Magnetic moments of Cr7Cd2Sn6 (P2/m)

The starting structure is that of Ni7Sn8 (P2/m), with Ni replaced by Cr, and the Sn on one of its sites replaced by Cd.

VASP relaxed the atoms and the lattice in PBE, with PBE PAW potentials (Cr_pv, Cd, Sn_d), a 520 eV cutoff, Gaussian smearing of 0.1 eV and 5×6×2 k-points along the computed cell's own vectors. The spins are collinear and spin–orbit coupling is left out, so no moment has an orbital part. An atom's moment is the part within a sphere round it, so the atoms' moments needn't add up to the cell's. In a test, such moments on V to Ni lay typically 0.2 to 0.4 μB from measured ordered moments. In a test, a search of spin orders like the one below ended with antiparallel spins for three in four known antiferromagnets, and with parallel ones for seven in eight ferromagnets.

Computing times, on virtual CPUs of a shared server
Method | k-points | Work | Runs | Total CPU time
PBE (VASP) | 5×6×2 | 1 cell of 15 atoms, relaxed | 21 | 32 h
A total includes any relaxation, mostly from another method's geometry, and further runs for band edges, spin states, other properties or references, whose cells and meshes can differ.

The PBE formation energy is against the pure elements, each relaxed by the same method, and has no fitted corrections. In a test on known compounds, such values lay typically 0.05 eV per atom from measured enthalpies, and over 0.18 in one case of ten.

The crystal is monoclinic (P2/m). Its 15-atom cell in POSCAR format:
Cr7Cd2Sn6
1.0
5.652 0 0.1682
0 4.4701 0
-2.1261 0 11.8654
Cr Cd Sn
7 2 6
Direct
0.3488 0.5 0.7051
0.8362 0 0.217
0.1638 0 0.783
0.6512 0.5 0.2949
0 0 0
0.5 0.5 0.5
0.5 0 0
0.3337 0 0.2039
0.6663 0 0.7961
0.8583 0.5 0.6738
0.1417 0.5 0.3262
0.2297 0.5 0.9318
0.7421 0 0.443
0.2579 0 0.557
0.7703 0.5 0.0682

Spin moments in μB, in the same order of atoms:
PBE: −2.94 2.95 2.95 −2.94 −3.03 2.62 3.09 −0.01 −0.01 −0.02 −0.02 −0.02 0.01 0.01 −0.02

Net spin moment of the 15-atom cell: PBE gives 2.69 μB
Formation energy: PBE gives 0.282 eV/atom
Volume: PBE gives 20.09 Å³ per atom

In PBE the state given has antiparallel spins that don't cancel, and no gap or one of under 0.1 eV. Its spins started with sizes of 3 μB on Cr. The crystal was first relaxed from a start with parallel spins, and two other patterns of signs were then tried at that geometry. The lower lay 225 meV per atom of Cr below the first state, so it was relaxed in its turn and is the one given. The first had parallel spins, with a net moment of 23.52 μB for this cell. An order that wasn't tried may lie lower. The relaxation kept the symmetry of the atoms and their starting spins. Any distortions of under 0.02 Å were then averaged out.

As the formation energy is positive, the crystal is unstable against its elements in this method.